Relaxed structures: TiSe

In TiSe, one Ti atom in 18 was replaced by Mn, Ag or Bi. All runs used one cell of 36 atoms, in which the atoms and the lattice relaxed.

TiSe (P63/mmc), relaxed in HSE12s:
{"group": "P6_3/mmc", "cell": {"a": 3.363, "c": 6.762}, "sites": [["Se", "2d", "1/3", "2/3", 0.75], ["Ti", "2a", 0, 0, 0]]}

Mn substituting for Ti in TiSe (P63/mmc), 1 in 18, spin-polarized, relaxed in r2SCAN:
{"group": "R-3m", "cell": {"a": 10.722, "c": 19.681}, "sites": [["Mn", "3a", 0, 0, 0], ["Se", "18h", 0.1079, 0.5539, 0.7489], ["Se", "18h", 0.1097, 0.5549, 0.0851], ["Se", "18h", 0.1103, 0.2206, 0.7499], ["Ti", "3b", 0, 0, 0.5], ["Ti", "6c", 0, 0, 0.1645], ["Ti", "6c", 0, 0, 0.3342], ["Ti", "18f", 0, 0.3412, 0], ["Ti", "18g", 0, 0.3372, 0.5]]}

Mn substituting for Ti in TiSe (P63/mmc), 1 in 18, spin-polarized, relaxed in PBEsol (doubtful: it relaxed to a cell whose proportions differ from the given one's by over 8%):
{"group": "R-3m", "cell": {"a": 10.111, "c": 20.16}, "sites": [["Mn", "3a", 0, 0, 0], ["Se", "18h", 0.1107, 0.5554, 0.7495], ["Se", "18h", 0.1107, 0.2215, 0.7498], ["Se", "18h", 0.1111, 0.2222, 0.4173], ["Ti", "3b", 0, 0, 0.5], ["Ti", "6c", 0, 0, 0.1659], ["Ti", "6c", 0, 0, 0.3335], ["Ti", "18f", 0, 0.3373, 0], ["Ti", "18g", 0, 0.3343, 0.5]]}

Ag substituting for Ti in TiSe (P63/mmc), 1 in 18, relaxed in r2SCAN:
{"group": "R-3m", "cell": {"a": 10.484, "c": 19.973}, "sites": [["Ag", "3a", 0, 0, 0], ["Se", "18h", 0.0992, 0.5496, 0.7499], ["Se", "18h", 0.1089, 0.2177, 0.7494], ["Se", "18h", 0.1108, 0.2217, 0.4206], ["Ti", "3b", 0, 0, 0.5], ["Ti", "6c", 0, 0, 0.162], ["Ti", "6c", 0, 0, 0.3352], ["Ti", "18f", 0, 0.3552, 0], ["Ti", "18g", 0, 0.3415, 0.5]]}

Ag substituting for Ti in TiSe (P63/mmc), 1 in 18, relaxed in PBEsol:
{"group": "R-3m", "cell": {"a": 10.214, "c": 20.115}, "sites": [["Ag", "3a", 0, 0, 0], ["Se", "18h", 0.1017, 0.5509, 0.751], ["Se", "18h", 0.1101, 0.2201, 0.7498], ["Se", "18h", 0.1108, 0.2215, 0.4182], ["Ti", "3b", 0, 0, 0.5], ["Ti", "6c", 0, 0, 0.1639], ["Ti", "6c", 0, 0, 0.3339], ["Ti", "18f", 0, 0.3451, 0], ["Ti", "18g", 0, 0.3354, 0.5]]}

Ag substituting for Ti in TiSe (P63/mmc), 1 in 18, relaxed in HSE06:
{"group": "R-3m", "cell": {"a": 10.326, "c": 20.101}, "sites": [["Ag", "3a", 0, 0, 0], ["Se", "18h", 0.0982, 0.5491, 0.7499], ["Se", "18h", 0.1087, 0.2174, 0.7491], ["Se", "18h", 0.111, 0.222, 0.4213], ["Ti", "3b", 0, 0, 0.5], ["Ti", "6c", 0, 0, 0.1618], ["Ti", "6c", 0, 0, 0.3354], ["Ti", "18f", 0, 0.3587, 0], ["Ti", "18g", 0, 0.3448, 0.5]]}

Bi substituting for Ti in TiSe (P63/mmc), 1 in 18, relaxed in r2SCAN:
{"group": "R-3m", "cell": {"a": 10.471, "c": 20.409}, "sites": [["Bi", "3a", 0, 0, 0], ["Se", "18h", 0.095, 0.5475, 0.7546], ["Se", "18h", 0.1099, 0.2197, 0.7476], ["Se", "18h", 0.1104, 0.5552, 0.0876], ["Ti", "3b", 0, 0, 0.5], ["Ti", "6c", 0, 0, 0.1671], ["Ti", "6c", 0, 0, 0.3358], ["Ti", "18f", 0, 0.3561, 0], ["Ti", "18g", 0, 0.3467, 0.5]]}

Bi substituting for Ti in TiSe (P63/mmc), 1 in 18, relaxed in PBEsol:
{"group": "R-3m", "cell": {"a": 10.212, "c": 20.495}, "sites": [["Bi", "3a", 0, 0, 0], ["Se", "18h", 0.0957, 0.5478, 0.7556], ["Se", "18h", 0.1109, 0.2218, 0.4173], ["Se", "18h", 0.111, 0.2219, 0.7493], ["Ti", "3b", 0, 0, 0.5], ["Ti", "6c", 0, 0, 0.167], ["Ti", "6c", 0, 0, 0.3336], ["Ti", "18f", 0, 0.3408, 0], ["Ti", "18g", 0, 0.3354, 0.5]]}

Bi substituting for Ti in TiSe (P63/mmc), 1 in 18, relaxed in HSE06:
{"group": "R-3m", "cell": {"a": 10.326, "c": 20.497}, "sites": [["Bi", "3a", 0, 0, 0], ["Se", "18h", 0.095, 0.5475, 0.7542], ["Se", "18h", 0.1094, 0.2189, 0.7472], ["Se", "18h", 0.1101, 0.5551, 0.0884], ["Ti", "3b", 0, 0, 0.5], ["Ti", "6c", 0, 0, 0.1667], ["Ti", "6c", 0, 0, 0.3359], ["Ti", "18f", 0, 0.3598, 0], ["Ti", "18g", 0, 0.3507, 0.5]]}
